Mn2ZrSnO6 (R3)

The starting structure is that of MnSnO3 (R3c), with half of the Sn replaced by Zr in one ordered arrangement.

Structure relaxed by PBEsol in the program VASP. Relaxed separately: the machine-learned potential MACE-MPA-0.

Computing times, on virtual CPUs of a shared server
Method | k-points | One run
PBEsol (VASP) | 7×7×7 | 3.8 min on 4 CPUs
MACE-MPA-0 | n/a | under 1 s on 1 CPU
One run is the wall time to compute the 10-atom cell from scratch, at fixed geometry with those k-points, plus any analysis of its bands, orbitals and charges, which differs between methods.

The formation energy's elemental references include antiferromagnetic fcc Mn. Bulk Mn2ZrSnO6 was computed with one antiparallel order, which can lower its symmetry. At its relaxed geometry under PBEsol, the parallel order ends about 90 meV per magnetic atom higher, and no other order was tried.

data_Mn2ZrSnO6
_symmetry_space_group_name_H-M 'R3'
_symmetry_Int_Tables_number 146
_cell_length_a 5.349
_cell_length_b 5.349
_cell_length_c 14.283
_cell_angle_alpha 90
_cell_angle_beta 90
_cell_angle_gamma 120
loop_
_atom_site_label
_atom_site_fract_x
_atom_site_fract_y
_atom_site_fract_z
O1 0.3569 0.317 0.0786
O2 0.0194 0.3124 0.2469
Mn1 0 0 0.8659
Mn2 0 0 0.3613
Zr1 0 0 0.147
Sn1 0 0 0.6495

Zr has 6 O at 2.06 to 2.16 Å; Mn has 6 O at 2.06 to 2.36 Å; Sn has 6 O at 2.05 to 2.12 Å.

Band gap (eV): PBEsol gives 1.09
Formation energy (eV/atom): PBEsol gives −2.092
Volume per atom (Å³): PBEsol gives 11.80, MACE-MPA-0 gives 12.78
Bulk modulus (GPa): MACE-MPA-0 gives 167
Harmonic-mean electron mass (m_e): PBEsol gives 0.387

In PBEsol the gap is indirect; the valence edge is mainly Mn d. In GPAW, PBEsol gives a band gap of 0.99 eV.

At 0 K, MACE-MPA-0 finds no imaginary vibration in a supercell of 80 atoms.